Relaxed structures: Ti2GaAl

In Ti2GaAl, every Ti atom was replaced by Sc or Ta. Each began in the structure of Ti2GaAl, and the atoms and the lattice relaxed within its symmetry.

Sc2GaAl (Cmmm), unstable to distortion according to a learned potential, relaxed in LDA (SIESTA):
{"group": "Cmmm", "cell": {"a": 6.068, "b": 7.729, "c": 3.047}, "sites": [["Al", "2b", 0, 0.5, 0], ["Ga", "2a", 0, 0, 0], ["Sc", "4f", 0.25, 0.25, 0.5]]}

Ta2GaAl (Cmmm), relaxed in LDA (SIESTA):
{"group": "Cmmm", "cell": {"a": 5.549, "b": 8.196, "c": 2.777}, "sites": [["Al", "2b", 0, 0.5, 0], ["Ga", "2a", 0, 0, 0], ["Ta", "4f", 0.25, 0.25, 0.5]]}

Sc2GaAl (Cmmm), held on the lattice of Ti2GaAl, relaxed in PBE (VASP):
{"group": "Cmmm", "cell": {"a": 5.613, "b": 8.066, "c": 2.82}, "sites": [["Al", "2b", 0, 0.5, 0], ["Ga", "2a", 0, 0, 0], ["Sc", "4f", 0.25, 0.25, 0.5]]}

Sc2GaAl (Cmmm), held on the lattice of Ti2GaAl, relaxed in LDA (SIESTA):
{"group": "Cmmm", "cell": {"a": 5.493, "b": 7.912, "c": 2.761}, "sites": [["Al", "2b", 0, 0.5, 0], ["Ga", "2a", 0, 0, 0], ["Sc", "4f", 0.25, 0.25, 0.5]]}
